Relaxed structures: AgC2N2H4S

One point defect at a time was put into AgC2N2H4S: H vacancy (site 1 of 4); S vacancy; Ag vacancy. The perfect cell has 60 atoms. Its lattice was held, and the atoms relaxed.

AgC2N2H4S (P-1), relaxed in PBEsol:
{"group": "P-1", "cell": {"a": 6.004, "b": 6.282, "c": 7.069, "alpha": 64.15, "beta": 76.3, "gamma": 83.34}, "sites": [["Ag", "2i", 0.0663, 0.22, 0.099], ["C", "2i", 0.3832, 0.0115, 0.5667], ["C", "2i", 0.3922, 0.7186, 0.1263], ["H", "2i", 0.2096, 0.76, 0.5458], ["H", "2i", 0.2834, 0.1575, 0.4641], ["H", "2i", 0.3423, 0.6506, 0.7495], ["H", "2i", 0.405, 0.0565, 0.6957], ["N", "2i", 0.2485, 0.7948, 0.6644], ["N", "2i", 0.4116, 0.2909, 0.9505], ["S", "2i", 0.1209, 0.7227, 0.2364]]}

A neutral H vacancy (site 1 of 4) in AgC2N2H4S (P-1), 60-atom cell, spin-polarized, relaxed in PBEsol:
59
Lattice="-5.3416 6.183 -0.0083 -5.0608 -3.4085 6.179 7.6096 2.965 6.2794" pbc="T T T"
C -2.978 4.793 0.772
S -4.458 5.081 1.409
H -1.417 2.891 1.572
H -1.984 0.508 1.882
N -0.813 2.238 2.097
C -1.613 1.16 2.691
H -0.365 2.798 2.844
H -3.451 2.285 2.881
H 2.577 2.351 2.914
H -0.947 0.548 3.329
H -4.043 0.051 3.404
H -3.38 6.287 3.361
C -2.781 1.68 3.52
C 3.231 1.723 3.549
N -3.575 0.611 4.136
N 2.415 0.646 4.124
H -2.405 2.342 4.32
H 3.597 2.363 4.37
H -2.338 6.159 4.637
H -2.967 -0.042 4.655
S -5.329 3.869 4.73
S 0.681 3.948 4.753
C -6.775 4.193 5.414
C -0.769 4.266 5.432
Ag 0.901 1.208 5.591
Ag 1.596 7.46 5.626
Ag -5.036 1.233 5.672
N -2.479 -1.728 5.905
N -1.819 4.542 5.899
N 4.163 4.607 5.95
N -6.964 1.154 6.521
N -0.964 1.188 6.52
N -0.262 7.472 6.564
Ag -4.359 -1.713 6.805
Ag -3.665 4.478 6.871
Ag 2.274 4.518 6.853
C -2.007 1.464 7.002
C 4.021 1.545 7.03
S -3.438 1.806 7.706
S 2.562 1.856 7.69
H -0.457 -0.466 7.785
H 0.167 5.762 7.802
H -6.367 3.335 8.081
H -0.472 3.421 8.159
N -5.199 5.064 8.306
N 0.764 5.109 8.335
C -5.998 3.983 8.895
C -0.055 4.06 8.954
H 0.589 -0.562 9.062
H 1.224 5.675 9.068
H -1.813 5.323 9.194
H -5.331 3.367 9.527
H 0.598 3.43 9.585
C -1.19 4.632 9.804
N -2.026 3.639 10.401
H -0.731 5.269 10.6
H -1.47 2.81 10.667
S 1.614 0.619 10.994
C 0.156 0.94 11.663

A neutral Ag vacancy in AgC2N2H4S (P-1), 60-atom cell, relaxed in PBEsol:
59
Lattice="-5.3416 6.183 -0.0083 -5.0608 -3.4085 6.179 7.6096 2.965 6.2794" pbc="T T T"
C -2.97 4.652 0.87
S -4.442 4.99 1.464
H -1.145 2.485 1.625
H -1.944 0.256 2.093
N -0.709 1.908 2.352
C -1.599 0.923 2.905
H -3.416 2.105 2.942
H -0.309 2.529 3.066
H -3.523 6.378 3.297
C 3.13 1.784 3.447
H -4.098 -0.104 3.457
H -1.033 0.291 3.617
C -2.817 1.495 3.644
N 2.311 0.721 4.049
N -3.671 0.452 4.217
H 3.505 2.441 4.252
H -2.474 2.162 4.454
H -2.438 6.221 4.54
H -3.124 -0.224 4.801
S -5.167 3.592 4.757
S 0.689 4.088 4.802
C -6.605 4.169 5.319
Ag -5.241 1.063 5.53
Ag 0.869 1.328 5.546
C -0.769 4.401 5.463
Ag 1.582 7.696 5.593
N -2.289 -1.576 5.713
N 4.155 4.698 5.801
N -1.823 4.672 5.925
N -0.284 7.514 6.545
N -6.953 0.959 6.649
N -0.919 1.324 6.6
Ag -3.688 4.49 6.851
Ag 2.378 4.671 6.885
C 4.008 1.657 6.987
C -1.983 1.574 7.05
S 2.551 2.037 7.618
H -0.522 -0.465 7.665
S -3.448 1.875 7.7
H 0.267 5.908 7.781
H -6.469 3.37 7.993
H -0.361 3.539 8.094
N 0.063 -1.101 8.232
N 0.849 5.239 8.314
C -6.099 4.014 8.809
C 0.03 4.177 8.906
H -2.585 -1.017 8.977
H 0.478 -0.521 8.981
H -1.77 5.362 9.112
H 1.323 5.779 9.061
H -5.453 3.391 9.456
H 0.681 3.544 9.539
H -2.421 3.116 9.57
C -1.126 4.72 9.743
N -1.96 3.663 10.319
H -0.737 5.351 10.561
S 1.612 0.61 10.936
H -1.389 2.989 10.857
C 0.149 0.966 11.554
